Relaxed structures: CoNiSi4

Films of CoNiSi4 with (10-10) faces were cut to different thicknesses. Each has the bulk's composition, and bare surfaces. Indices refer to the conventional cell of the ordered crystal (R-3m). On the cubic axes of the simpler crystal in which Co and Ni aren't told apart, (10-10) is of the type {211}. The in-plane lattice was held at the bulk's, and all atoms relaxed.

The (10-10) surface of CoNiSi4 (R-3m), 4.4 Å film, relaxed in PBEsol:
24
Lattice="3.7683 0 0 0 18.504 0 0 0 16.2653" pbc="T T F"
Ni 1.884 6.13 6.633
Si 1.884 8.423 6.574
Co 1.884 15.424 6.6
Si 1.884 3.758 6.727
Si 1.884 13.131 6.7
Si 1.884 17.706 6.687
Si 0 9.925 7.316
Si 0 0.703 7.358
Si 0 5.3 7.533
Ni 0 12.217 7.48
Si 0 14.705 7.536
Co 0 2.972 7.63
Co 1.884 9.364 8.636
Si 1.884 7.036 8.732
Si 1.884 16.135 8.73
Ni 1.884 0.119 8.786
Si 1.884 2.411 8.949
Si 1.884 11.633 8.908
Si 0 8.578 9.538
Ni 0 6.206 9.632
Si 0 13.134 9.578
Si 0 17.709 9.565
Si 0 3.913 9.692
Co 0 15.416 9.665

The (10-10) surface of CoNiSi4 (R-3m), 5.4 Å film, relaxed in PBEsol:
30
Lattice="3.7683 0 0 0 18.504 0 0 0 17.3538" pbc="T T F"
Co 1.884 15.426 6.549
Si 1.884 17.704 6.54
Ni 1.884 6.143 6.648
Si 1.884 8.426 6.562
Si 1.884 13.175 6.621
Si 1.884 3.829 6.692
Si 0 0.723 7.432
Si 0 9.914 7.482
Co 0 3.017 7.634
Si 0 5.319 7.626
Ni 0 12.285 7.572
Si 0 14.681 7.561
Si 1.884 11.51 8.619
Si 1.884 16.201 8.63
Ni 1.884 0 8.677
Si 1.884 2.303 8.724
Si 1.884 6.994 8.735
Co 1.884 9.252 8.677
Si 0 13.185 9.728
Co 0 15.487 9.72
Si 0 3.823 9.793
Ni 0 6.219 9.782
Si 0 8.59 9.872
Si 0 17.781 9.921
Si 1.884 5.329 10.733
Ni 1.884 12.361 10.705
Si 1.884 14.675 10.662
Si 1.884 0.801 10.814
Co 1.884 3.078 10.805
Si 1.884 10.078 10.792

The (10-10) surface of CoNiSi4 (R-3m), 6.5 Å film, relaxed in PBEsol:
36
Lattice="3.7683 0 0 0 18.504 0 0 0 18.4422" pbc="T T F"
Ni 1.884 6.156 6.526
Si 1.884 8.452 6.513
Co 1.884 15.437 6.577
Si 1.884 17.706 6.606
Si 1.884 3.837 6.651
Si 1.884 13.177 6.655
Si 0 0.727 7.484
Si 0 5.326 7.497
Si 0 9.954 7.474
Co 0 3.007 7.603
Ni 0 12.274 7.595
Si 0 14.679 7.577
Si 1.884 6.982 8.622
Si 1.884 2.306 8.724
Co 1.884 9.255 8.679
Si 1.884 11.519 8.69
Si 1.884 16.156 8.684
Ni 1.884 18.498 8.784
Si 0 3.862 9.718
Ni 0 6.174 9.658
Si 0 8.516 9.758
Si 0 13.153 9.752
Co 0 15.417 9.763
Si 0 17.691 9.821
Co 1.884 3.161 10.839
Ni 1.884 12.398 10.847
Si 1.884 0.842 10.945
Si 1.884 9.993 10.866
Si 1.884 5.441 10.958
Si 1.884 14.718 10.968
Si 0 2.331 11.792
Si 0 6.966 11.836
Si 0 11.495 11.788
Ni 0 0.012 11.916
Co 0 9.235 11.866
Si 0 16.22 11.929
